Crystal record: Ga4Sb4P5As3 (Pmm2)

Ga4Sb4P5As3 was modelled from Ga4Al4P5As3 (Pmm2; itself made from GaAlP2 by substitution) by replacing Al by Sb.

How was it computed?
Structure relaxed by r2SCAN in the program VASP. Relaxed separately: PBEsol (VASP), the machine-learned potential PET-OMat-S and GAM (VASP).

Computing times, on virtual CPUs of a shared Intel Xeon server
Method | k-points | One run
r2SCAN (VASP) | 8×4×3 | 2.9 min on 8 CPUs
PBEsol (VASP) | 8×4×3 | 6.9 min on 2 CPUs
GAM (VASP) | 8×4×3 | 4 min on 4 CPUs
r2SCAN+rVV10 (VASP) | 8×4×3 | 5.1 min on 4 CPUs
HSE06 (VASP) | 5×2×2 | 23 min on 16 CPUs
sX-LDA (VASP) | 5×2×2 | 30 min on 16 CPUs
PET-OMat-S | n/a | under 1 s on 1 CPU
One run is the wall time to compute the 16-atom cell from scratch, at fixed geometry with those k-points, plus any analysis of its bands, orbitals and charges, which differs between methods.

The cell's proportions changed by 77% as it relaxed. A machine-learned potential finds that this structure, once disturbed, distorts and gains at least 36 meV per atom. The formation energy's elemental references include orthorhombic P. GAM is a nonseparable gradient functional of the Minnesota family, made for molecules, including those with transition metals. The density of states is a broadened average over interpolated bands, and can be 20% or more from the value at the Fermi level itself.

Where are the atoms?
The crystal is orthorhombic, Pmm2 (No. 25), with a = 3.857 Å, b = 10.461 Å, c = 8.863 Å. Its sites are Sb 2h (1/2, 0.2373, 0.787), 2h (1/2, 0.2665, 0.296); P 1c (1/2, 0, 0.881), 2g (0, 0.2236, 0.594), 1d (1/2, 1/2, 0.807), 1d (1/2, 1/2, 0.391); Ga 1a (0, 0, 0.043), 1a (0, 0, 0.497), 1b (0, 1/2, 0.976), 1b (0, 1/2, 0.557); As 1c (1/2, 0, 0.317), 2g (0, 0.2729, 0.090).

What does the calculation predict?
Method | Formation energy (eV/atom) | Volume per atom (Å³) | Density of states within 0.4 eV of E_F (states/eV per atom)
r2SCAN | 0.025 | 22.35 | 0.28
PBEsol | 0.023 | 21.25 | 0.31
PET-OMat-S | 0.031 | 23.03 | n/a
GAM | 0.153 | 25.07 | 0.37

It has no band gap in r2SCAN.

What is known of its stability?
At 0 K, PET-OMat-S finds it unstable, with imaginary vibration at the zone centre (down to 32i cm⁻¹). In r2SCAN it is unstable against its elements.